Relaxed structures: SnGe5

Films of SnGe5 with (010) faces were cut to different thicknesses. Hydrogen caps every broken bond. Indices refer to the conventional cell of the ordered crystal (Imm2). On the cubic axes of the simpler crystal in which Ge and Sn aren't told apart, (010) is of the type {110}. The in-plane lattice was held at the bulk's, and all atoms relaxed.

SnGe5 (Imm2), relaxed in PBEsol (GPAW):
{"group": "Imm2", "cell": {"a": 4.116, "b": 12.354, "c": 5.835}, "sites": [["Ge", "2b", 0, 0.5, 0.2262], ["Ge", "4d", 0, 0.1746, 0.2615], ["Ge", "4d", 0, 0.3315, 0.0003], ["Sn", "2a", 0, 0, 0.0003]]}

The (010) surface of SnGe5 (Imm2), 6.2 Å film, hydrogen-capped, relaxed in PBEsol (GPAW):
10
Lattice="4.1165 0 0 0 5.8346 0 0 0 19.7676" pbc="T T F"
H 2.058 2.27 6.487
H 0 4.874 6.65
Ge 2.058 1.395 7.785
Ge 0 0.045 7.851
Sn 2.058 2.957 9.884
Ge 0 4.535 9.884
Ge 0 0.045 11.917
Ge 2.058 1.395 11.982
H 0 4.874 13.118
H 2.058 2.27 13.281

The (010) surface of SnGe5 (Imm2), 12.4 Å film, hydrogen-capped, relaxed in PBEsol (GPAW):
16
Lattice="4.1165 0 0 0 5.8346 0 0 0 25.9447" pbc="T T F"
H 2.058 2.256 6.482
H 0 4.858 6.661
Ge 2.058 1.385 7.784
Ge 0 0.035 7.859
Sn 2.058 2.942 9.893
Ge 0 4.53 9.904
Ge 0 0.018 11.972
Ge 2.058 1.412 12.037
Ge 0 4.329 13.907
Ge 2.058 2.935 13.972
Ge 2.058 1.613 16.041
Sn 0 0.025 16.052
Ge 2.058 2.952 18.086
Ge 0 4.302 18.161
H 2.058 1.94 19.284
H 0 5.173 19.463

The (010) surface of SnGe5 (Imm2), 18.5 Å film, hydrogen-capped, relaxed in PBEsol (GPAW):
22
Lattice="4.1165 0 0 0 5.8346 0 0 0 32.1219" pbc="T T F"
H 2.058 2.255 6.485
H 0 4.853 6.659
Ge 2.058 1.38 7.785
Ge 0 0.03 7.857
Sn 2.058 2.936 9.895
Ge 0 4.525 9.903
Ge 0 0.012 11.972
Ge 2.058 1.406 12.042
Ge 0 4.322 13.907
Ge 2.058 2.928 13.981
Sn 0 0.012 16.061
Ge 2.058 1.61 16.061
Ge 2.058 2.928 18.141
Ge 0 4.322 18.215
Ge 2.058 1.406 20.08
Ge 0 0.012 20.15
Sn 2.058 2.936 22.226
Ge 0 4.525 22.219
Ge 0 0.03 24.265
Ge 2.058 1.38 24.337
H 0 4.853 25.463
H 2.058 2.255 25.637
